Relaxed structures: NbPI

Hydrostatic pressure was applied to NbPI. The atoms and the lattice relaxed at each pressure.

NbPI (P-6m2), at 0.5 GPa, relaxed in rev-vdW-DF2 (Quantum ESPRESSO):
{"group": "P-6m2", "cell": {"a": 3.709, "c": 12.524}, "sites": [["I", "2h", "1/3", "2/3", 0.154], ["Nb", "1a", 0, 0, 0], ["Nb", "1d", "1/3", "2/3", 0.5], ["P", "2g", 0, 0, 0.4038]]}

NbPI (P-6m2), at 1 GPa, relaxed in rev-vdW-DF2 (Quantum ESPRESSO):
{"group": "P-6m2", "cell": {"a": 3.509, "c": 12.593}, "sites": [["I", "2h", "1/3", "2/3", 0.1576], ["Nb", "1a", 0, 0, 0], ["Nb", "1d", "1/3", "2/3", 0.5], ["P", "2g", 0, 0, 0.3812]]}

NbPI (P-6m2), at 1.5 GPa, relaxed in rev-vdW-DF2 (Quantum ESPRESSO):
{"group": "P-6m2", "cell": {"a": 3.498, "c": 12.558}, "sites": [["I", "2h", "1/3", "2/3", 0.1581], ["Nb", "1a", 0, 0, 0], ["Nb", "1d", "1/3", "2/3", 0.5], ["P", "2g", 0, 0, 0.3805]]}

NbPI (P-6m2), at 2 GPa, relaxed in rev-vdW-DF2 (Quantum ESPRESSO):
{"group": "P-6m2", "cell": {"a": 3.487, "c": 12.528}, "sites": [["I", "2h", "1/3", "2/3", 0.1586], ["Nb", "1a", 0, 0, 0], ["Nb", "1d", "1/3", "2/3", 0.5], ["P", "2g", 0, 0, 0.3797]]}
